Relaxed structures: SiC

In SiC, one Si atom in 20 (site 4 of 5) was replaced by B or P. All runs used one cell of 40 atoms, in which the atoms and the lattice relaxed.

B substituting for Si (site 4 of 5) in SiC (R3m), 1 in 20, relaxed in PBE (Quantum ESPRESSO):
{"group": "R3m", "cell": {"a": 6.15, "c": 37.788}, "sites": [["B", "3a", 0, 0, 0.8176], ["C", "3a", 0, 0, 0.1332], ["C", "3a", 0, 0, 0.4013], ["C", "3a", 0, 0, 0.6], ["C", "3a", 0, 0, 0.8629], ["C", "3a", 0, 0, 0.9999], ["C", "9b", 0.0003, 0.5001, 0.4001], ["C", "9b", 0.0009, 0.5004, 0.9998], ["C", "9b", 0.0013, 0.5006, 0.5995], ["C", "9b", 0.1667, 0.3334, 0.1998], ["C", "9b", 0.1762, 0.3523, 0.4678], ["Si", "3a", 0, 0, 0.0834], ["Si", "3a", 0, 0, 0.3507], ["Si", "3a", 0, 0, 0.5499], ["Si", "3a", 0, 0, 0.9498], ["Si", "9b", 0.0003, 0.5002, 0.3501], ["Si", "9b", 0.0007, 0.5004, 0.9497], ["Si", "9b", 0.0044, 0.5022, 0.549], ["Si", "9b", 0.1673, 0.3346, 0.15], ["Si", "9b", 0.1684, 0.3369, 0.418]]}

P substituting for Si (site 4 of 5) in SiC (R3m), 1 in 20, relaxed in PBE (Quantum ESPRESSO):
{"group": "R3m", "cell": {"a": 6.182, "c": 37.821}, "sites": [["C", "3a", 0, 0, 0.1334], ["C", "3a", 0, 0, 0.401], ["C", "3a", 0, 0, 0.6002], ["C", "3a", 0, 0, 0.8649], ["C", "3a", 0, 0, 0], ["C", "9b", 0.0004, 0.5002, 0], ["C", "9b", 0.0014, 0.5007, 0.5997], ["C", "9b", 0.1667, 0.3335, 0.7336], ["C", "9b", 0.1668, 0.3336, 0.2], ["C", "9b", 0.1706, 0.3411, 0.4673], ["P", "3a", 0, 0, 0.8166], ["Si", "3a", 0, 0, 0.0834], ["Si", "3a", 0, 0, 0.3499], ["Si", "3a", 0, 0, 0.55], ["Si", "3a", 0, 0, 0.9499], ["Si", "9b", 0.0009, 0.5004, 0.9498], ["Si", "9b", 0.0009, 0.5005, 0.3499], ["Si", "9b", 0.0038, 0.5019, 0.8171], ["Si", "9b", 0.1675, 0.3351, 0.883], ["Si", "9b", 0.1677, 0.3353, 0.4165]]}
